InBiS (P3m1)

InBiS was modelled from InBiSe (P3m1; itself made from Bi2Se by substitution) by replacing Se by S.

Method
We optimised the atoms and lattice with plane-wave PBEsol in VASP, keeping the symmetry. For comparison we relaxed it with the machine-learned potential PET-OMAD-S.

Computing times, on virtual CPUs of a shared server
Method | k-points | One run
PBEsol (VASP) | 8×8×1 | 2.3 min on 2 CPUs
PET-OMAD-S | n/a | under 1 s on 1 CPU
One run is the wall time to compute the 12-atom cell from scratch, at fixed geometry with those k-points, plus any analysis of its bands, orbitals and charges, which differs between methods.

The cell's proportions changed by 26% as it relaxed. A machine-learned potential finds that this structure, once disturbed, distorts and gains at least 47 meV per atom. The density of states is a broadened average over interpolated bands, and can be 20% or more from the value at the Fermi level itself. The formation energy's elemental references include the S8 molecule.

Structure
The crystal is trigonal (P3m1). Its primitive cell in extended XYZ format, in Å:
12
Lattice="1.8253 3.1615 0 -3.6505 0 0 0 0 25.5574" pbc="T T T"
S -1.825 1.054 20.1
S 0 2.108 6.087
S 0 0 9.184
S 0 0 15.668
In -1.825 1.054 14.079
In -1.825 1.054 7.642
In -1.825 1.054 1.27
In 0 0 21.74
Bi 0 2.108 11.559
Bi 0 2.108 17.928
Bi 0 2.108 24.336
Bi 0 0 3.75

Properties
Formation energy (eV/atom): PBEsol gives −0.183, PET-OMAD-S gives −0.197
Volume per atom (Å³): PBEsol gives 24.58, PET-OMAD-S gives 24.99
Density of states within 0.4 eV of E_F (states/eV per atom): PBEsol gives 0.43

It has no band gap in PBEsol.

Stability
At 0 K, PET-OMAD-S finds it unstable, with imaginary vibration in a supercell of 48 atoms (down to 40i cm⁻¹).